Relaxed structures: Ge3Si5

In Ge3Si5, one Si atom in 20 (site 1 of 5) was replaced by P or As. All runs used one cell of 32 atoms, in which the atoms and the lattice relaxed.

Ge3Si5 (Pm), relaxed in r2SCAN (VASP):
{"group": "Pm", "cell": {"a": 5.518, "b": 3.902, "c": 7.8, "beta": 90.02}, "sites": [["Ge", "1a", 0.5026, 0, 0.5019], ["Ge", "1b", 0.0032, 0.5, 0.2519], ["Ge", "1b", 0.7445, 0.5, 0.9961], ["Si", "1a", 0.2451, 0, 0.7517], ["Si", "1a", 0.2548, 0, 0.2482], ["Si", "1a", 0.4923, 0, 0.9982], ["Si", "1b", 0.0024, 0.5, 0.7483], ["Si", "1b", 0.755, 0.5, 0.5037]]}

P substituting for Si (site 1 of 5) in Ge3Si5 (Pm), 1 in 20, relaxed in r2SCAN (VASP):
32
Lattice="5.4877 0 -7.7762 5.4928 -7.8046 0.0037 -5.4928 -7.8046 -0.0037" pbc="T T T"
Si 9.602 -7.805 -5.852
Si 4.087 -11.707 -5.846
Ge -0.016 -9.755 -5.811
Ge 5.479 -9.755 -5.823
Si 4.111 -7.805 -5.849
Ge -0.016 -5.854 -5.811
Ge 5.479 -5.854 -5.823
Si 4.087 -3.903 -5.846
Ge 2.723 -11.72 -3.864
Si 6.828 -9.736 -3.86
Ge 2.719 -7.805 -3.887
Ge 8.228 -7.805 -3.879
Si 6.828 -5.874 -3.86
Ge 2.723 -3.889 -3.864
Si 1.346 -9.773 -3.84
Si 1.346 -5.837 -3.84
Si -0.025 -9.764 -1.955
Si 5.464 -9.748 -1.951
Si 5.464 -5.861 -1.951
Si -0.025 -5.845 -1.955
Si -1.359 -11.714 -1.93
Si -1.343 -7.805 -1.933
P 4.153 -7.805 -1.923
Si -1.359 -3.895 -1.93
Ge 1.415 -9.763 -0.05
Ge 1.415 -5.846 -0.05
Si -2.709 -11.698 -0.019
Ge -4.094 -9.741 -0.029
Si -2.701 -7.805 -0.011
Si 2.802 -7.805 -0.024
Ge -4.094 -5.868 -0.029
Si -2.709 -3.911 -0.019

P substituting for Si (site 1 of 5) in Ge3Si5 (Pm), 1 in 20, relaxed in PBEsol (GPAW):
32
Lattice="5.495 0 -7.788 5.5007 -7.8202 0.004 -5.5007 -7.8202 -0.004" pbc="T T T"
Si 4.091 -11.73 -5.857
Si 4.115 -7.82 -5.858
Si 9.614 -7.82 -5.863
Si 4.091 -3.91 -5.857
Ge -0.015 -9.775 -5.82
Ge 5.487 -9.775 -5.834
Ge -0.015 -5.866 -5.82
Ge 5.487 -5.865 -5.834
Ge 2.726 -11.745 -3.868
Si 6.835 -9.754 -3.863
Ge 2.723 -7.82 -3.889
Ge 8.24 -7.82 -3.883
Si 6.835 -5.887 -3.863
Ge 2.726 -3.895 -3.868
Si 1.346 -9.793 -3.842
Si 1.346 -5.848 -3.842
Si -0.029 -9.785 -1.958
Si 5.469 -9.765 -1.954
Si -0.029 -5.856 -1.958
Si 5.469 -5.875 -1.954
Si -1.358 -11.739 -1.932
Si -1.343 -7.82 -1.935
P 4.16 -7.82 -1.928
Si -1.358 -3.902 -1.932
Ge 1.419 -9.782 -0.052
Ge 1.419 -5.858 -0.052
Si -2.71 -11.721 -0.021
Ge -4.099 -9.76 -0.029
Si -2.7 -7.82 -0.012
Si 2.81 -7.82 -0.027
Ge -4.099 -5.881 -0.029
Si -2.71 -3.92 -0.021

As substituting for Si (site 1 of 5) in Ge3Si5 (Pm), 1 in 20, relaxed in r2SCAN (VASP):
32
Lattice="5.507 0 -7.7954 5.5114 -7.8246 0.0031 -5.5114 -7.8246 -0.0031" pbc="T T T"
Si 8.271 -7.825 -7.757
Si 4.103 -11.736 -5.862
Si 4.123 -7.825 -5.879
Si 4.103 -3.913 -5.862
Ge 5.488 -13.69 -5.826
Ge 5.49 -9.784 -5.831
Si 9.631 -7.825 -5.849
Ge 5.49 -5.865 -5.831
Ge 5.488 -1.959 -5.826
Ge 2.682 -7.825 -3.959
Ge 2.74 -11.743 -3.88
Si 1.339 -9.804 -3.859
Si 6.865 -9.773 -3.878
Si 6.865 -5.876 -3.878
Si 1.339 -5.845 -3.859
Ge 2.74 -3.906 -3.88
Ge 2.742 0 -3.881
Si 0.019 -13.632 -1.959
Si -0.024 -9.779 -1.961
Si -0.024 -5.87 -1.961
Si 0.019 -2.018 -1.959
Si -1.362 -11.725 -1.934
Si -1.348 -7.825 -1.938
As 4.166 -7.825 -1.936
Si -1.362 -3.924 -1.934
Si -2.711 -11.734 -0.014
Ge -4.095 -9.776 -0.018
Ge 1.407 -9.795 -0.039
Si -2.709 -7.825 -0.02
Ge -4.095 -5.873 -0.018
Ge 1.407 -5.854 -0.039
Si -2.711 -3.915 -0.014

As substituting for Si (site 1 of 5) in Ge3Si5 (Pm), 1 in 20, relaxed in PBEsol (GPAW):
32
Lattice="5.5146 0 -7.8083 5.5193 -7.8405 0.0034 -5.5193 -7.8405 -0.0034" pbc="T T T"
Si 8.285 -7.84 -7.77
Si 4.107 -11.761 -5.873
Si 4.128 -7.84 -5.89
Si 9.644 -7.84 -5.859
Si 4.107 -3.92 -5.873
Ge 5.497 -13.718 -5.836
Ge 5.498 -9.804 -5.843
Ge 5.498 -5.877 -5.843
Ge 5.497 -1.963 -5.836
Ge 2.685 -7.84 -3.963
Ge 2.744 -11.768 -3.885
Si 1.339 -9.825 -3.862
Si 6.873 -9.792 -3.882
Ge -2.773 -7.84 -3.889
Si 1.339 -5.856 -3.862
Si 6.873 -5.889 -3.882
Ge 2.744 -3.913 -3.885
Si 0.017 -13.659 -1.963
Si -0.027 -9.799 -1.964
Si -0.027 -5.882 -1.964
Si 0.017 -2.022 -1.963
Si -1.362 -11.748 -1.937
Si -1.347 -7.84 -1.94
As 4.172 -7.84 -1.94
Si -1.362 -3.933 -1.937
Si -2.712 -11.757 -0.017
Ge -4.1 -9.795 -0.019
Ge 1.409 -9.816 -0.041
Si -2.709 -7.84 -0.021
Ge -4.1 -5.886 -0.019
Ge 1.409 -5.865 -0.041
Si -2.712 -3.924 -0.017
